Relaxed structures: Ti3NbCo8

In Ti3NbCo8, one Ti atom in 9 (next to 12 Co and 4 Ti) was replaced by Zr, Ag or Ta. All runs used one cell of 36 atoms, in which the atoms and the lattice relaxed.

Ti3NbCo8 (Cm), relaxed in r2SCAN:
{"group": "Cm", "cell": {"a": 8.086, "b": 4.669, "c": 8.088, "beta": 109.47}, "sites": [["Co", "2a", 0.0613, 0.5, 0.1869], ["Co", "2a", 0.0626, 0, 0.6877], ["Co", "2a", 0.3125, 0, 0.9374], ["Co", "2a", 0.3128, 0.5, 0.4383], ["Co", "4b", 0.3124, 0.2499, 0.6875], ["Co", "4b", 0.3129, 0.2484, 0.1869], ["Nb", "2a", 0.1232, 0, 0.3694], ["Ti", "2a", 0.0026, 0.5, 0.508], ["Ti", "2a", 0.1271, 0.5, 0.8811], ["Ti", "2a", 0.4974, 0.5, 0.9922]]}

Zr substituting for Ti (next to 12 Co and 4 Ti) in Ti3NbCo8 (Cm), 1 in 9, relaxed in r2SCAN:
36
Lattice="2.3429 1.3527 7.6493 -7.0282 -4.0578 -0.0002 7.0285 -4.0581 0.0001" pbc="T T T"
Ti -2.406 -4.026 0.023
Ti 2.408 -4.02 0.019
Ti -0.004 -0.071 0.023
Co -4.662 -2.727 0.475
Co -0.007 -2.674 0.475
Co 4.661 -2.72 0.476
Zr 0.004 -5.408 0.928
Ti -2.345 -1.355 0.936
Ti 2.34 -1.353 0.936
Co -2.37 -5.412 2.404
Co 2.371 -5.412 2.402
Co -5.842 -3.403 2.409
Co -3.508 -3.383 2.388
Co -1.182 -3.358 2.41
Co 1.184 -3.356 2.402
Co 3.51 -3.384 2.386
Co 5.842 -3.405 2.404
Co 0.002 -1.347 2.388
Ti -2.334 -1.358 3.783
Ti 2.343 -1.342 3.783
Ti -0.01 -5.416 3.858
Co -2.342 -4.064 4.298
Co 2.337 -4.061 4.287
Co 7.024 -4.054 4.298
Nb -4.677 -2.702 4.807
Nb 0.007 -2.699 4.807
Nb 4.671 -2.714 4.805
Co -1.167 -4.732 6.22
Co 1.154 -4.744 6.186
Co 3.537 -4.747 6.181
Co 5.854 -4.733 6.224
Co -2.342 -2.7 6.214
Co 2.344 -2.679 6.181
Co 7.032 -2.703 6.22
Co 1.176 -0.679 6.214
Co 3.514 -0.68 6.224

Zr substituting for Ti (next to 12 Co and 4 Ti) in Ti3NbCo8 (Cm), 1 in 9, relaxed in PBEsol (doubtful: it relaxed to a cell whose proportions differ from the given one's by over 8%):
36
Lattice="2.3333 1.3471 7.6182 -6.9991 -4.0409 -0.0003 6.9993 -4.0412 0.0002" pbc="T T T"
Ti -2.394 -4.009 0.018
Ti 2.395 -4.005 0.014
Ti -0.003 -0.069 0.018
Co -4.641 -2.713 0.473
Co -0.004 -2.663 0.474
Co 4.645 -2.706 0.476
Zr 0.003 -5.386 0.93
Ti -2.334 -1.349 0.937
Ti 2.331 -1.347 0.937
Co -2.359 -5.39 2.395
Co 2.359 -5.39 2.39
Co -5.819 -3.388 2.395
Co -3.494 -3.369 2.381
Co 3.494 -3.371 2.374
Co 5.818 -3.39 2.395
Co -1.177 -3.345 2.395
Co 1.178 -3.344 2.39
Co 0.001 -1.341 2.381
Ti -0.006 -5.392 3.846
Ti -2.328 -1.35 3.772
Ti 2.333 -1.341 3.773
Co -2.327 -4.046 4.281
Co 2.328 -4.044 4.27
Co 6.998 -4.034 4.281
Nb -4.657 -2.695 4.782
Nb 0.004 -2.686 4.782
Nb 4.656 -2.7 4.781
Co -1.164 -4.713 6.197
Co 1.151 -4.724 6.161
Co 3.519 -4.726 6.158
Co 5.829 -4.713 6.195
Co -2.334 -2.69 6.19
Co 2.333 -2.672 6.158
Co 7.002 -2.692 6.198
Co 1.17 -0.676 6.191
Co 3.499 -0.678 6.195

Ag substituting for Ti (next to 12 Co and 4 Ti) in Ti3NbCo8 (Cm), 1 in 9, relaxed in r2SCAN:
36
Lattice="2.3365 1.349 7.6307 -7.009 -4.0466 -0.0002 7.009 -4.0467 0.0001" pbc="T T T"
Ti 0.005 -8.012 0.085
Ti -2.263 -4.083 0.085
Ti 2.263 -4.089 0.082
Co -4.623 -2.735 0.484
Co 4.634 -2.72 0.486
Co -0.007 -2.636 0.484
Ag -0.002 -5.397 0.939
Ti 4.675 -5.39 0.87
Ti 2.342 -1.35 0.87
Co -2.379 -5.411 2.405
Co 2.38 -5.412 2.392
Co -5.805 -3.398 2.407
Co -3.493 -3.377 2.392
Co 3.496 -3.377 2.38
Co 5.807 -3.402 2.405
Co -1.172 -3.328 2.407
Co 1.176 -3.326 2.392
Co 0.002 -1.336 2.392
Ti 0.024 -5.382 3.695
Ti 4.645 -5.38 3.74
Ti 2.336 -1.381 3.74
Co -2.33 -4.051 4.293
Co 2.334 -4.048 4.274
Co 7.008 -4.039 4.293
Nb -4.679 -2.736 4.831
Nb -0.037 -2.684 4.831
Nb 4.711 -2.676 4.831
Co 1.149 -4.732 6.147
Co -1.167 -4.734 6.211
Co 3.516 -4.731 6.155
Co -2.327 -2.694 6.203
Co 2.334 -2.683 6.155
Co 6.998 -2.691 6.212
Co -1.17 -0.685 6.206
Co 1.176 -0.668 6.203
Co 3.494 -0.671 6.206

Ag substituting for Ti (next to 12 Co and 4 Ti) in Ti3NbCo8 (Cm), 1 in 9, relaxed in PBEsol (doubtful: it relaxed to a cell whose proportions differ from the given one's by over 8%):
36
Lattice="2.3273 1.3437 7.6005 -6.9809 -4.0304 -0.0004 6.9808 -4.0302 0.0002" pbc="T T T"
Ti 0.004 -7.984 0.078
Ti -2.258 -4.065 0.078
Ti 2.257 -4.071 0.075
Co -4.604 -2.725 0.48
Co 4.614 -2.71 0.483
Co -0.008 -2.624 0.481
Ag -0.002 -5.375 0.934
Ti 4.655 -5.369 0.878
Ti 2.332 -1.345 0.878
Co -2.366 -5.386 2.394
Co 2.367 -5.387 2.381
Co -5.785 -3.383 2.396
Co -3.479 -3.363 2.386
Co 3.482 -3.363 2.373
Co 5.787 -3.386 2.395
Co -1.169 -3.318 2.397
Co 1.172 -3.317 2.381
Co 0.001 -1.331 2.386
Ti 0.021 -5.361 3.683
Ti 4.629 -5.361 3.731
Ti 2.326 -1.371 3.731
Co -2.32 -4.036 4.277
Co 2.323 -4.033 4.258
Co 6.979 -4.021 4.277
Nb -4.659 -2.718 4.804
Nb -0.03 -2.676 4.804
Nb 4.686 -2.668 4.804
Co 1.145 -4.713 6.128
Co 3.504 -4.711 6.133
Co 2.326 -2.67 6.133
Co -1.164 -4.714 6.186
Co -2.317 -2.685 6.176
Co 6.97 -2.681 6.186
Co -1.162 -0.683 6.181
Co 1.17 -0.664 6.176
Co 3.482 -0.665 6.181

Ta substituting for Ti (next to 12 Co and 4 Ti) in Ti3NbCo8 (Cm), 1 in 9, relaxed in r2SCAN:
36
Lattice="2.332 1.3464 7.6332 -7.0084 -4.0463 0.0051 7.0087 -4.0468 -0.0025" pbc="T T T"
Ti -2.365 -4.026 0.04
Ti 2.378 -4.023 0.041
Ti 0.003 -0.035 0.038
Co 2.434 -6.678 0.475
Co 0.107 -2.646 0.475
Co 4.761 -2.647 0.477
Ta 0.003 -5.394 0.928
Ti -2.337 -1.352 0.928
Ti 2.333 -1.348 0.925
Co 1.133 -7.437 2.276
Co -1.202 -3.394 2.276
Co 3.471 -3.391 2.292
Co -2.363 -5.41 2.438
Co 2.301 -5.41 2.438
Co -3.535 -3.393 2.435
Co 1.138 -3.396 2.438
Co 5.815 -3.388 2.432
Co -0.034 -1.365 2.432
Ti -0.012 -5.403 3.819
Ti -2.325 -1.351 3.767
Ti 2.34 -1.338 3.764
Co -2.242 -3.985 4.291
Co 2.421 -3.998 4.292
Co 0.101 0.051 4.289
Nb 2.338 -6.737 4.792
Nb 0.007 -2.7 4.792
Nb 4.646 -2.713 4.796
Co 1.123 -4.747 6.118
Co 5.792 -4.744 6.088
Co 3.46 -0.705 6.088
Co -1.2 -4.741 6.261
Co 3.472 -4.749 6.266
Co -2.376 -2.715 6.269
Co 2.296 -2.712 6.266
Co 6.975 -2.716 6.256
Co 1.133 -0.701 6.266

Ta substituting for Ti (next to 12 Co and 4 Ti) in Ti3NbCo8 (Cm), 1 in 9, relaxed in PBEsol (doubtful: it relaxed to a cell whose proportions differ from the given one's by over 8%):
36
Lattice="2.3236 1.3415 7.6027 -6.9803 -4.0301 0.0039 6.9805 -4.0304 -0.0019" pbc="T T T"
Ti -2.354 -4.011 0.032
Ti 2.367 -4.007 0.033
Ti 0.003 -0.034 0.03
Co 2.439 -6.643 0.474
Co 0.12 -2.627 0.474
Co 4.756 -2.628 0.476
Ta 0.003 -5.372 0.93
Ti -2.327 -1.347 0.93
Ti 2.324 -1.342 0.928
Co -5.856 -3.381 2.255
Co -1.203 -3.381 2.253
Co 3.453 -3.38 2.266
Co -2.359 -5.39 2.436
Co 2.288 -5.391 2.436
Co -3.524 -3.383 2.431
Co 1.129 -3.384 2.436
Co 5.787 -3.378 2.432
Co -0.038 -1.361 2.429
Ti -0.009 -5.379 3.807
Ti -2.318 -1.344 3.758
Ti 2.331 -1.336 3.756
Co -2.219 -3.96 4.274
Co 2.43 -3.971 4.275
Co 0.115 0.058 4.272
Nb 2.329 -6.711 4.766
Nb 0.006 -2.688 4.766
Nb 4.634 -2.698 4.77
Co 5.766 -4.728 6.048
Co 3.442 -0.703 6.048
Co 1.115 -4.73 6.073
Co -1.201 -4.724 6.244
Co 3.453 -4.732 6.249
Co 2.282 -2.705 6.249
Co 6.943 -2.709 6.24
Co 1.123 -0.699 6.249
Co -2.371 -2.708 6.251
